Computed properties of SnMg2S3 (P3m1)

This crystal was built from PbCd2S3 (P3m1; itself made from CdS by substitution) by replacing Cd by Mg, then replacing Pb by Sn.

Method
HSE06: hybrid DFT (VASP), gave the structure
r2SCAN: meta-GGA DFT (VASP), relaxed for itself
PET-OMat-S: machine-learned potential, relaxed for itself
HLE17: meta-GGA DFT (VASP), at the HSE06 geometry

Computing times, on virtual CPUs of a shared Intel Xeon server
Method | k-points | One run
HSE06 (VASP) | 5×5×2 | 6.5 min on 2 CPUs
r2SCAN (VASP) | 7×7×2 | 2.3 min on 1 CPU
HLE17 (VASP) | 7×7×2 | 2.6 min on 1 CPU
PBE0 (VASP) | 4×4×1 | 80 s on 1 CPU
PET-OMat-S | n/a | under 1 s on 1 CPU
One run is the wall time to compute the 6-atom cell from scratch, at fixed geometry with those k-points, plus any analysis of its bands, orbitals and charges, which differs between methods. Semilocal runs correct the energies, forces and stresses of HSE06 (VASP) for a coarse k-mesh, and a single run's time leaves them out.

A machine-learned potential finds that this structure, once disturbed, distorts and gains at least 67 meV per atom. The formation energy's elemental references include the S8 molecule. HLE17 is the meta-GGA TPSS with its exchange raised by a quarter and its correlation halved, for band gaps. The HSE06 k-mesh is coarse, which can put its gap about 0.05 eV off.

Structure
The crystal is trigonal, P3m1 (No. 156), with a = 4.028 Å, c = 11.015 Å. Its sites are S 1a (0, 0, 0.7494), 1c (2/3, 1/3, 0.4575), 1b (1/3, 2/3, 0.0455); Mg 1a (0, 0, 0.9786), 1c (2/3, 1/3, 0.6881); Sn 1b (1/3, 2/3, 0.3309). Mg has 4 S at 2.42 to 2.54 Å; Sn has 4 S at 2.71 to 3.14 Å.

Stability
At 0 K, PET-OMat-S finds it unstable against strain.

Properties
Property | HSE06 | r2SCAN | PET-OMat-S | HLE17
Band gap (eV) | 1.63 | 1.19 | n/a | 1.73
Formation energy (eV/atom) | −1.029 | −1.121 | −0.983 | n/a
Volume per atom (Å³) | 25.79 | 25.71 | 26.35 | n/a
Harmonic-mean electron mass (m_e) | n/a | 0.714 | n/a | 0.901
Harmonic-mean hole mass (m_e) | n/a | 1.16 | n/a | 1.72

In HSE06 the gap is indirect. PBE0 typically makes a semiconductor's gap 0.5 eV too wide. The hybrid PBE0 in the program VASP disagrees on the band gap, giving 2.34 eV.